Relaxed structures: SrTiO3

A uniaxial stress strained SrTiO3 along [001]. Positive strain is tensile. The atoms and the rest of the lattice relaxed, so that the only stress is the imposed one.

SrTiO3 (Amm2), -3% uniaxial strain along [001], relaxed in PBE (VASP):
{"group": "Amm2", "cell": {"a": 3.964, "b": 5.609, "c": 5.444}, "sites": [["O", "2a", 0, 0, 0.4937], ["O", "4e", 0.5, 0.2497, 0.2427], ["Sr", "2a", 0, 0, 0.9994], ["Ti", "2b", 0.5, 0, 0.5015]]}

SrTiO3 (Amm2), -1.5% uniaxial strain along [001], relaxed in PBE (VASP):
{"group": "Amm2", "cell": {"a": 3.947, "b": 5.599, "c": 5.528}, "sites": [["O", "2a", 0, 0, 0.4897], ["O", "4e", 0.5, 0.2499, 0.2393], ["Sr", "2a", 0, 0, 0.0041], ["Ti", "2b", 0.5, 0, 0.5076]]}

SrTiO3 (Amm2), +1.5% uniaxial strain along [001], relaxed in PBE (VASP):
{"group": "Amm2", "cell": {"a": 3.912, "b": 5.592, "c": 5.696}, "sites": [["O", "2a", 0, 0, 0.4823], ["O", "4e", 0.5, 0.2489, 0.7349], ["Sr", "2a", 0, 0, 0.0128], ["Ti", "2b", 0.5, 0, 0.515]]}

SrTiO3 (Amm2), +3% uniaxial strain along [001], relaxed in PBE (VASP):
{"group": "Amm2", "cell": {"a": 3.894, "b": 5.597, "c": 5.781}, "sites": [["O", "2a", 0, 0, 0.4783], ["O", "4e", 0.5, 0.2483, 0.7325], ["Sr", "2a", 0, 0, 0.0181], ["Ti", "2b", 0.5, 0, 0.5185]]}

SrTiO3 (Amm2), +3% uniaxial strain along [001], other dimensions held, relaxed in PBE (VASP):
{"group": "Amm2", "cell": {"a": 3.93, "b": 5.592, "c": 5.781}, "sites": [["O", "2a", 0, 0, 0.4796], ["O", "4e", 0.5, 0.2487, 0.7317], ["Sr", "2a", 0, 0, 0.0187], ["Ti", "2b", 0.5, 0, 0.5182]]}
